Crystal record: Au2CuSn (R3m)

The starting structure is a calculated one from the Alexandria database (agm005109952).

Method
We optimised the atoms and lattice with plane-wave r2SCAN in our DFT code, keeping the symmetry. For comparison we relaxed it with the hybrid HSE06 (our DFT code).

Computing times, on virtual CPUs of a shared AMD EPYC server
Method | k-points | One run
r2SCAN (our DFT code) | 11×11×11 | 86 s on 1 CPU
r2SCAN+D3(BJ)-ATM (our DFT code) | 11×11×11 | 2.2 min on 1 CPU
TM (VASP) | 11×11×11 | not given
HSE06 (our DFT code) | 9×9×9 | 74 s on 6 CPUs
HSE03 (our DFT code) | 9×9×9 | 73 s on 6 CPUs
One run is the wall time to compute the 4-atom cell from scratch, at fixed geometry with those k-points, plus any analysis of its bands, orbitals and charges, which differs between methods.

The plasma energy is the unscreened one, from the bands' slopes on the Fermi surface, which was sampled on a fine grid of its own, and not on the k-mesh. It is not the plasmon's energy, which is shifted by transitions between bands. Among metals that have been measured, Drude fits to optical data mostly come within 10% of such values for simple and noble metals. They are up to about 40% lower for transition metals and their compounds, and lower still for strongly correlated ones. The mean over directions is a root mean square. Spin-orbit coupling can matter with Au: in tests on metals with 5d elements, it lowered the plasma energy by 5% typically and 17% at most. The product ρλ of resistivity and mean free path follows from the Fermi surface alone, which was sampled on a fine grid of its own, and not on the k-mesh. It assumes one mean free path λ for all electrons, and gives neither ρ nor λ by itself. The smaller it is, the less resistivity a thin film's or wire's surfaces add. As a guide to real films it is rough: among metals that have been measured, fits to resistivity against thickness match it for some, and are larger for most, at times tenfold. The mean over directions is a harmonic one. Spin-orbit coupling can matter with Au: in tests on W and Pt, it raised ρλ by 10 to 25%. HSE06 tends to make a metal's bands too wide and its moments too large, so a GGA is often nearer to measurement.

Structure
The crystal is trigonal (R3m). Its primitive cell in fractional coordinates:
a, b, c = 5.264, 5.264, 5.264 Å; α, β, γ = 48.75°, 48.75°, 48.75°
Cu 0.4029 0.4029 0.4029
Sn 0.214 0.214 0.214
Au 0.0011 0.0011 0.0011
Au 0.7913 0.7913 0.7913

Stability
At 0 K, PBEsol in our DFT code finds no imaginary vibration in a supercell of 256 atoms.

Properties
Formation energy (eV/atom): r2SCAN gives 0.001, HSE06 gives −0.027
Volume per atom (Å³): r2SCAN gives 18.92, HSE06 gives 19.13
Drude plasma energy (mean over directions), in eV: r2SCAN gives 7.37
Resistivity times mean free path, ρλ (mean over directions), in 10⁻¹⁶ Ω m²: r2SCAN gives 10.4

It has no band gap in r2SCAN. It has none in HSE06 or HSE03 either.